Relaxed structures: ZrRuNiIn

In ZrRuNiIn, every In atom was replaced by Mg, Zn or Ga. Each began in the structure of ZrRuNiIn, and the atoms and the lattice relaxed within its symmetry.

ZrRuNiIn (F-43m), relaxed in optB88-vdW (VASP):
{"group": "F-43m", "cell": {"a": 6.419}, "sites": [["In", "4b", 0, 0, 0.5], ["Ni", "4c", 0.25, 0.25, 0.25], ["Ru", "4d", 0.25, 0.25, 0.75], ["Zr", "4a", 0, 0, 0]]}

ZrRuNiIn (F-43m), relaxed in BEEF-vdW (VASP):
{"group": "F-43m", "cell": {"a": 6.45}, "sites": [["In", "4b", 0, 0, 0.5], ["Ni", "4c", 0.25, 0.25, 0.25], ["Ru", "4d", 0.25, 0.25, 0.75], ["Zr", "4a", 0, 0, 0]]}

ZrRuNiIn (F-43m), relaxed in r2SCAN+rVV10 (our DFT code):
{"group": "F-43m", "cell": {"a": 6.36}, "sites": [["In", "4b", 0, 0, 0.5], ["Ni", "4c", 0.25, 0.25, 0.25], ["Ru", "4d", 0.25, 0.25, 0.75], ["Zr", "4a", 0, 0, 0]]}

ZrRuNiIn (F-43m), relaxed in LDA (SIESTA):
{"group": "F-43m", "cell": {"a": 6.302}, "sites": [["In", "4b", 0, 0, 0.5], ["Ni", "4c", 0.25, 0.25, 0.25], ["Ru", "4d", 0.25, 0.25, 0.75], ["Zr", "4a", 0, 0, 0]]}

ZrRuNiMg (F-43m), relaxed in PBEsol (our DFT code):
{"group": "F-43m", "cell": {"a": 6.25}, "sites": [["Mg", "4b", 0, 0, 0.5], ["Ni", "4c", 0.25, 0.25, 0.25], ["Ru", "4d", 0.25, 0.25, 0.75], ["Zr", "4a", 0, 0, 0]]}

ZrRuNiMg (F-43m), relaxed in optB88-vdW (VASP):
{"group": "F-43m", "cell": {"a": 6.312}, "sites": [["Mg", "4b", 0, 0, 0.5], ["Ni", "4c", 0.25, 0.25, 0.25], ["Ru", "4d", 0.25, 0.25, 0.75], ["Zr", "4a", 0, 0, 0]]}

ZrRuNiMg (F-43m), relaxed in BEEF-vdW (VASP):
{"group": "F-43m", "cell": {"a": 6.35}, "sites": [["Mg", "4b", 0, 0, 0.5], ["Ni", "4c", 0.25, 0.25, 0.25], ["Ru", "4d", 0.25, 0.25, 0.75], ["Zr", "4a", 0, 0, 0]]}

ZrRuNiMg (F-43m), relaxed in r2SCAN+rVV10 (our DFT code):
{"group": "F-43m", "cell": {"a": 6.267}, "sites": [["Mg", "4b", 0, 0, 0.5], ["Ni", "4c", 0.25, 0.25, 0.25], ["Ru", "4d", 0.25, 0.25, 0.75], ["Zr", "4a", 0, 0, 0]]}

ZrRuNiMg (F-43m), relaxed in HSE06 (our DFT code):
{"group": "F-43m", "cell": {"a": 6.268}, "sites": [["Mg", "4b", 0, 0, 0.5], ["Ni", "4c", 0.25, 0.25, 0.25], ["Ru", "4d", 0.25, 0.25, 0.75], ["Zr", "4a", 0, 0, 0]]}

ZrRuNiMg (F-43m), relaxed in LDA (SIESTA):
{"group": "F-43m", "cell": {"a": 6.2}, "sites": [["Mg", "4b", 0, 0, 0.5], ["Ni", "4c", 0.25, 0.25, 0.25], ["Ru", "4d", 0.25, 0.25, 0.75], ["Zr", "4a", 0, 0, 0]]}

ZrRuNiZn (F-43m), relaxed in PBEsol (our DFT code):
{"group": "F-43m", "cell": {"a": 6.128}, "sites": [["Ni", "4c", 0.25, 0.25, 0.25], ["Ru", "4d", 0.25, 0.25, 0.75], ["Zn", "4b", 0, 0, 0.5], ["Zr", "4a", 0, 0, 0]]}

ZrRuNiZn (F-43m), relaxed in optB88-vdW (VASP):
{"group": "F-43m", "cell": {"a": 6.209}, "sites": [["Ni", "4c", 0.25, 0.25, 0.25], ["Ru", "4d", 0.25, 0.25, 0.75], ["Zn", "4b", 0, 0, 0.5], ["Zr", "4a", 0, 0, 0]]}

ZrRuNiZn (F-43m), relaxed in BEEF-vdW (VASP):
{"group": "F-43m", "cell": {"a": 6.239}, "sites": [["Ni", "4c", 0.25, 0.25, 0.25], ["Ru", "4d", 0.25, 0.25, 0.75], ["Zn", "4b", 0, 0, 0.5], ["Zr", "4a", 0, 0, 0]]}

ZrRuNiZn (F-43m), relaxed in HSE06 (our DFT code):
{"group": "F-43m", "cell": {"a": 6.163}, "sites": [["Ni", "4c", 0.25, 0.25, 0.25], ["Ru", "4d", 0.25, 0.25, 0.75], ["Zn", "4b", 0, 0, 0.5], ["Zr", "4a", 0, 0, 0]]}

ZrRuNiZn (F-43m), relaxed in LDA (SIESTA):
{"group": "F-43m", "cell": {"a": 6.075}, "sites": [["Ni", "4c", 0.25, 0.25, 0.25], ["Ru", "4d", 0.25, 0.25, 0.75], ["Zn", "4b", 0, 0, 0.5], ["Zr", "4a", 0, 0, 0]]}

ZrRuNiGa (F-43m), relaxed in PBEsol (our DFT code):
{"group": "F-43m", "cell": {"a": 6.149}, "sites": [["Ga", "4b", 0, 0, 0.5], ["Ni", "4c", 0.25, 0.25, 0.25], ["Ru", "4d", 0.25, 0.25, 0.75], ["Zr", "4a", 0, 0, 0]]}

ZrRuNiGa (F-43m), relaxed in optB88-vdW (VASP):
{"group": "F-43m", "cell": {"a": 6.223}, "sites": [["Ga", "4b", 0, 0, 0.5], ["Ni", "4c", 0.25, 0.25, 0.25], ["Ru", "4d", 0.25, 0.25, 0.75], ["Zr", "4a", 0, 0, 0]]}

ZrRuNiGa (F-43m), relaxed in BEEF-vdW (VASP):
{"group": "F-43m", "cell": {"a": 6.247}, "sites": [["Ga", "4b", 0, 0, 0.5], ["Ni", "4c", 0.25, 0.25, 0.25], ["Ru", "4d", 0.25, 0.25, 0.75], ["Zr", "4a", 0, 0, 0]]}

ZrRuNiGa (F-43m), relaxed in HSE06 (our DFT code):
{"group": "F-43m", "cell": {"a": 6.174}, "sites": [["Ga", "4b", 0, 0, 0.5], ["Ni", "4c", 0.25, 0.25, 0.25], ["Ru", "4d", 0.25, 0.25, 0.75], ["Zr", "4a", 0, 0, 0]]}

ZrRuNiGa (F-43m), relaxed in LDA (SIESTA):
{"group": "F-43m", "cell": {"a": 6.111}, "sites": [["Ga", "4b", 0, 0, 0.5], ["Ni", "4c", 0.25, 0.25, 0.25], ["Ru", "4d", 0.25, 0.25, 0.75], ["Zr", "4a", 0, 0, 0]]}

ZrRuNiMg (F-43m), held on the lattice of ZrRuNiIn, spin-polarized, relaxed in r2SCAN (our DFT code):
{"group": "F-43m", "cell": {"a": 6.381}, "sites": [["Mg", "4b", 0, 0, 0.5], ["Ni", "4c", 0.25, 0.25, 0.25], ["Ru", "4d", 0.25, 0.25, 0.75], ["Zr", "4a", 0, 0, 0]]}

ZrRuNiMg (F-43m), held on the lattice of ZrRuNiIn, spin-polarized, relaxed in PBEsol (our DFT code):
{"group": "F-43m", "cell": {"a": 6.341}, "sites": [["Mg", "4b", 0, 0, 0.5], ["Ni", "4c", 0.25, 0.25, 0.25], ["Ru", "4d", 0.25, 0.25, 0.75], ["Zr", "4a", 0, 0, 0]]}

ZrRuNiMg (F-43m), held on the lattice of ZrRuNiIn, spin-polarized, relaxed in optB88-vdW (VASP):
{"group": "F-43m", "cell": {"a": 6.419}, "sites": [["Mg", "4b", 0, 0, 0.5], ["Ni", "4c", 0.25, 0.25, 0.25], ["Ru", "4d", 0.25, 0.25, 0.75], ["Zr", "4a", 0, 0, 0]]}

ZrRuNiMg (F-43m), held on the lattice of ZrRuNiIn, spin-polarized, relaxed in BEEF-vdW (VASP):
{"group": "F-43m", "cell": {"a": 6.45}, "sites": [["Mg", "4b", 0, 0, 0.5], ["Ni", "4c", 0.25, 0.25, 0.25], ["Ru", "4d", 0.25, 0.25, 0.75], ["Zr", "4a", 0, 0, 0]]}

ZrRuNiMg (F-43m), held on the lattice of ZrRuNiIn, spin-polarized, relaxed in HSE06 (our DFT code):
{"group": "F-43m", "cell": {"a": 6.368}, "sites": [["Mg", "4b", 0, 0, 0.5], ["Ni", "4c", 0.25, 0.25, 0.25], ["Ru", "4d", 0.25, 0.25, 0.75], ["Zr", "4a", 0, 0, 0]]}

ZrRuNiMg (F-43m), held on the lattice of ZrRuNiIn, spin-polarized, relaxed in LDA (SIESTA):
{"group": "F-43m", "cell": {"a": 6.302}, "sites": [["Mg", "4b", 0, 0, 0.5], ["Ni", "4c", 0.25, 0.25, 0.25], ["Ru", "4d", 0.25, 0.25, 0.75], ["Zr", "4a", 0, 0, 0]]}
